KLu2NbO6 (C2/m)

KLu2NbO6 was derived from KLa2NbO6 (C2/m) by replacing La by Y, then replacing Y by Lu.

How was it computed?
Our DFT code relaxed the cell in r2SCAN, with our DFT code's soft PAW datasets, plane waves to 500 eV, Gaussian smearing of 0.02 eV. That geometry also served for the hybrid HSE06 (VASP). A copy was also relaxed with PBEsol (our DFT code).

Computing times, on virtual CPUs of a shared AMD EPYC server
Method | k-points | One run
r2SCAN (our DFT code) | 4×4×3 | 69 s on 1 CPU
PBEsol (our DFT code) | 4×4×3 | 50 s on 1 CPU
r2SCAN+D3(BJ) (our DFT code) | 4×4×3 | 41 s on 1 CPU
DD-RSH-CAM (our DFT code) | 2×2×2 | 83 s on 1 CPU
HSE06 (VASP) | 3×3×2 | not given
One run is the wall time to compute the 20-atom cell from scratch, at fixed geometry with those k-points, plus any analysis of its bands, orbitals and charges, which differs between methods. One run of DD-RSH-CAM (our DFT code) leaves out the run for its permittivity. Semilocal runs correct the energies, forces and stresses of HSE06 (VASP) for a coarse k-mesh, and a single run's time leaves them out.

The HSE06 k-mesh is coarse, which can put its gap about 0.05 eV off.

Where are the atoms?
The crystal is monoclinic, C2/m (No. 12), with a = 12.126 Å, b = 5.489 Å, c = 8.372 Å, β = 105.7°. Its sites are O 4g (0, 0.249, 0), 4i (0.3321, 0, 0.514), 8j (0.4523, 0.239, 0.284), 8j (0.2290, 0.241, 0.164); K 4i (0.1160, 0, 0.475); Nb 4i (0.3396, 0, 0.297); Lu 4i (0.8742, 0, 0.066), 4i (0.5854, 0, 0.197). Nb has 5 O at 1.84 to 1.99 Å.

What does the calculation predict?
Property | Method and value
Band gap (eV) | r2SCAN gives 3.84, HSE06 gives 5.09, PBEsol gives 3.37
Formation energy (eV/atom) | r2SCAN gives −3.267, PBEsol gives −3.052
Volume per atom (Å³) | r2SCAN gives 13.41, PBEsol gives 13.24
Mean static permittivity | r2SCAN gives 16.8, PBEsol gives 17.7
Bulk modulus (GPa) | PBEsol gives 119
Mean electronic permittivity | r2SCAN gives 3.92, PBEsol gives 4.26

In r2SCAN the gap is nearly direct; the valence edge is mainly O p; the conduction edge is mainly Nb d. The hybrid DD-RSH-CAM in our DFT code disagrees on the band gap, giving 6.75 eV.

What is known of its stability?
At 0 K, r2SCAN finds no imaginary vibration at the zone centre, though the machine-learned potential MACE-MPA-0 finds it unstable against strain.